Relaxed structures: CuInO2

A uniaxial stress strained CuInO2 along [1-100]. Positive strain is tensile. The atoms and the rest of the lattice relaxed, so that the only stress is the imposed one.

CuInO2 (R-3m), relaxed in LDA (SIESTA):
{"group": "R-3m", "cell": {"a": 3.288, "c": 17.182}, "sites": [["Cu", "3a", 0, 0, 0], ["In", "3b", 0, 0, 0.5], ["O", "6c", 0, 0, 0.1054]]}

CuInO2 (R-3m), -0.5% uniaxial strain along [1-100], relaxed in PBEsol (VASP):
{"group": "C2/m", "cell": {"a": 5.705, "b": 3.315, "c": 6.081, "beta": 108.23}, "sites": [["Cu", "2a", 0, 0, 0], ["In", "2d", 0, 0.5, 0.5], ["O", "4i", 0.1049, 0, 0.3159]]}

CuInO2 (R-3m), -0.5% uniaxial strain along [1-100], relaxed in LDA (SIESTA):
{"group": "C2/m", "cell": {"a": 5.667, "b": 3.293, "c": 6.039, "beta": 108.28}, "sites": [["Cu", "2a", 0, 0, 0], ["In", "2d", 0, 0.5, 0.5], ["O", "4i", 0.1046, 0, 0.3159]]}

CuInO2 (R-3m), -1% uniaxial strain along [1-100], relaxed in PBEsol (VASP):
{"group": "C2/m", "cell": {"a": 5.676, "b": 3.32, "c": 6.084, "beta": 108.14}, "sites": [["Cu", "2a", 0, 0, 0], ["In", "2d", 0, 0.5, 0.5], ["O", "4i", 0.1043, 0, 0.3156]]}

CuInO2 (R-3m), -1% uniaxial strain along [1-100], relaxed in LDA (SIESTA):
{"group": "C2/m", "cell": {"a": 5.639, "b": 3.299, "c": 6.047, "beta": 108.32}, "sites": [["Cu", "2a", 0, 0, 0], ["In", "2d", 0, 0.5, 0.5], ["O", "4i", 0.1034, 0, 0.3155]]}

CuInO2 (R-3m), -1.5% uniaxial strain along [1-100], relaxed in PBEsol (VASP) (doubtful):
{"group": "C2/m", "cell": {"a": 5.648, "b": 3.325, "c": 6.088, "beta": 108.03}, "sites": [["Cu", "2a", 0, 0, 0], ["In", "2d", 0, 0.5, 0.5], ["O", "4i", 0.1037, 0, 0.3153]]}

CuInO2 (R-3m), -1.5% uniaxial strain along [1-100], relaxed in r2SCAN (VASP):
{"group": "C2/m", "cell": {"a": 5.65, "b": 3.327, "c": 6.11, "beta": 107.94}, "sites": [["Cu", "2a", 0, 0, 0], ["In", "2d", 0, 0.5, 0.5], ["O", "4i", 0.1041, 0, 0.3159]]}

CuInO2 (R-3m), -1.5% uniaxial strain along [1-100], relaxed in LDA (SIESTA):
{"group": "C2/m", "cell": {"a": 5.61, "b": 3.304, "c": 6.052, "beta": 108.27}, "sites": [["Cu", "2a", 0, 0, 0], ["In", "2d", 0, 0.5, 0.5], ["O", "4i", 0.1025, 0, 0.3152]]}

CuInO2 (R-3m), -1.5% uniaxial strain along [1-100], other dimensions held, relaxed in PBEsol (VASP):
{"group": "C2/m", "cell": {"a": 5.648, "b": 3.31, "c": 6.068, "beta": 108.07}, "sites": [["Cu", "2a", 0, 0, 0], ["In", "2d", 0, 0.5, 0.5], ["O", "4i", 0.1041, 0, 0.3154]]}

CuInO2 (R-3m), -1.5% uniaxial strain along [1-100], other dimensions held, relaxed in LDA (SIESTA):
{"group": "C2/m", "cell": {"a": 5.61, "b": 3.288, "c": 6.025, "beta": 108.08}, "sites": [["Cu", "2a", 0, 0, 0], ["In", "2d", 0, 0.5, 0.5], ["O", "4i", 0.1038, 0, 0.3153]]}
